Orthorhombic Sc2In3AlN6 from first principles

This crystal was modelled from Sc2Ga3AlN6 (Cmmm; itself made from ScN by substitution) by replacing Ga by In.

Structure relaxed by HSE06 in our DFT code. Relaxed separately: r2SCAN (our DFT code) and the machine-learned potential PET-OMAD-S.

Computing times, on virtual CPUs of a shared AMD EPYC server
Method | k-points | One run
HSE06 (our DFT code) | 7×7×6 | 69 s on 6 CPUs
HSE06 (VASP) | 4×4×4 | not given
r2SCAN (our DFT code) | 7×7×6 | 56 s on 1 CPU
SCAN (VASP) | 7×7×6 | not given
DD-PBE0 (VASP) | 4×4×4 | not given
PET-OMAD-S | n/a | under 1 s on 1 CPU
One run is the wall time to compute the 12-atom cell from scratch, at fixed geometry with those k-points, plus any analysis of its bands, orbitals and charges, which differs between methods. One run of DD-PBE0 (VASP) leaves out the run for its permittivity. Semilocal runs correct the energies, forces and stresses of HSE06 (VASP) for a coarse k-mesh, and a single run's time leaves them out.

A machine-learned potential finds that this structure, once disturbed, distorts and gains at least 8 meV per atom.

The crystal is orthorhombic (Cmmm). Its primitive cell in POSCAR format:
Sc2In3AlN6
1.0
2.2598 -6.7481 0
2.2598 6.7481 0
0 0 4.5171
N Al Sc In
6 1 2 3
Direct
0.6728 0.3272 0.5
0.1507 0.8493 0
0.3272 0.6728 0.5
0.5 0.5 0
0.8493 0.1507 0
0 0 0.5
0 0 0
0.8371 0.1629 0.5
0.1629 0.8371 0.5
0.5 0.5 0.5
0.6659 0.3341 0
0.3341 0.6659 0

At 0 K, PBEsol in our DFT code finds it unstable, with imaginary vibration at the zone centre (down to 177i cm⁻¹).

Property | Method and value
Band gap (eV) | HSE06 gives 1.82, r2SCAN gives 1.18
Formation energy (eV/atom) | HSE06 gives −0.668, r2SCAN gives −0.814, PET-OMAD-S gives −0.734
Volume per atom (Å³) | HSE06 gives 11.48, r2SCAN gives 11.58, PET-OMAD-S gives 11.47
Bulk modulus (GPa) | PET-OMAD-S gives 186
Harmonic-mean electron mass (m_e) | r2SCAN gives 0.169
Harmonic-mean hole mass (m_e) | r2SCAN gives 0.54

In HSE06 the gap is indirect; the valence edge is mainly N p; the conduction edge is mainly In s and N s.